Relaxed structures: LiF

In LiF, one F atom in 16 was replaced by O, S or Se. All runs used one cell of 32 atoms, in which the atoms and the lattice relaxed.

O substituting for F in LiF (Fm-3m), 1 in 16, spin-polarized, relaxed in PBEsol (VASP):
{"group": "Im-3m", "cell": {"a": 8.029}, "sites": [["F", "6b", 0, 0, 0.5], ["F", "24h", 0, 0.251, 0.251], ["Li", "8c", 0.25, 0.25, 0.25], ["Li", "12d", 0, 0.25, 0.5], ["Li", "12e", 0, 0, 0.2525], ["O", "2a", 0, 0, 0]]}

S substituting for F in LiF (Fm-3m), 1 in 16, spin-polarized, relaxed in PBEsol (VASP):
{"group": "Im-3m", "cell": {"a": 8.232}, "sites": [["F", "6b", 0, 0, 0.5], ["F", "24h", 0, 0.2573, 0.2573], ["Li", "8c", 0.25, 0.25, 0.25], ["Li", "12d", 0, 0.25, 0.5], ["Li", "12e", 0, 0, 0.2761], ["S", "2a", 0, 0, 0]]}

Se substituting for F in LiF (Fm-3m), 1 in 16, spin-polarized, relaxed in PBEsol (VASP):
32
Lattice="4.0693 4.5289 4.0693 4.0683 -4.5269 4.0683 3.9585 -4.5279 -3.9595" pbc="T T T"
Li 3.708 -2.719 -2.116
F 5.988 -6.648 -1.927
Li 5.99 -4.65 -1.925
Li 7.863 -0.246 -0.051
F 7.938 -6.721 0.023
Li 2.041 -2.187 0.031
F 4.038 -2.137 0.008
Li 4.104 -0.153 -0.048
F 1.988 -0.072 -0.024
Li 5.972 -6.72 0.075
F 6.03 -4.602 0.126
F 8.11 -2.179 0.195
Li 8.184 -4.794 0.269
Li 6.201 -2.723 0.352
F 4.12 -4.167 2.043
Li 4.032 -2.193 2.017
F 6.038 -6.639 2.085
Se 10.057 -6.474 2.142
Li 6.039 -4.728 2.085
F 7.962 -4.165 2.123
Li 10.055 -4.037 2.14
F 6.041 -2.112 2.083
Li 6.041 -0.2 2.084
F 4.082 -0.074 2.074
F 8.001 -0.071 2.101
Li 8.056 -2.186 2.154
Li 4.308 1.805 2.246
Li 5.909 -2.718 3.821
F 6.079 0.363 4.007
F 10.068 -4.166 4.233
F 8.032 -2.136 4.151
Li 7.976 -0.152 4.218
